Computed properties of Be2SnGeBi2As2 (C2)

Be2SnGeBi2As2 was built from BeSnPAs (I212121) by replacing 50% of the Sn by Ge in an ordered pattern, then replacing P by Bi.

Our DFT code relaxed the cell in r2SCAN, with our DFT code's soft PAW datasets, plane waves to 500 eV, Gaussian smearing of 0.1 eV. A copy was also relaxed with PBEsol (our DFT code), the machine-learned potential PET-OMAD-S and the hybrid HISS (our DFT code).

Computing times, on virtual CPUs of a shared AMD EPYC server
Method | k-points | One run
r2SCAN (our DFT code) | 9×9×9 | 3.5 min on 2 CPUs
PBEsol (our DFT code) | 9×9×9 | 2.2 min on 2 CPUs
r2SCAN+rVV10 (VASP) | 9×9×9 | not given
HSE06 (our DFT code) | 9×9×9 | 1.8 min on 16 CPUs
HISS (our DFT code) | 9×9×9 | 2 min on 16 CPUs
PET-OMAD-S | n/a | under 1 s on 1 CPU
One run is the wall time to compute the 8-atom cell from scratch, at fixed geometry with those k-points, plus any analysis of its bands, orbitals and charges, which differs between methods.

HISS is a doubly range-separated hybrid on PBE, with exact exchange only at middle range. The density of states is a broadened average over interpolated bands, and can be 20% or more from the value at the Fermi level itself.

The crystal is monoclinic (C2). Its primitive cell in extended XYZ format, in Å:
8
Lattice="-2.9019 2.9193 5.9211 2.9019 -2.9193 5.9211 2.9012 2.9186 -5.9211" pbc="T T T"
Be 0 4.378 1.241
Be 0 1.459 4.687
Bi 1.119 2.853 2.908
Bi 1.782 2.984 -3.013
As -1.377 2.742 5.969
As 1.376 0.177 5.969
Ge 2.901 1.459 1.403
Sn 2.902 -1.46 4.522

Formation energy (eV/atom): r2SCAN gives 0.032, PBEsol gives 0.090, PET-OMAD-S gives 0.078
Volume per atom (Å³): r2SCAN gives 25.07, PBEsol gives 24.66, PET-OMAD-S gives 24.65, HISS gives 24.54
Bulk modulus (GPa): PET-OMAD-S gives 54
Density of states at E_F (states/eV per atom): r2SCAN gives 0.02, PBEsol gives 0.06
Highest phonon at Γ (cm⁻¹): r2SCAN gives 482, PBEsol gives 492, PET-OMAD-S gives 487

It has no band gap in r2SCAN.

At 0 K, r2SCAN finds no imaginary vibration at the zone centre. In r2SCAN it is unstable against its elements.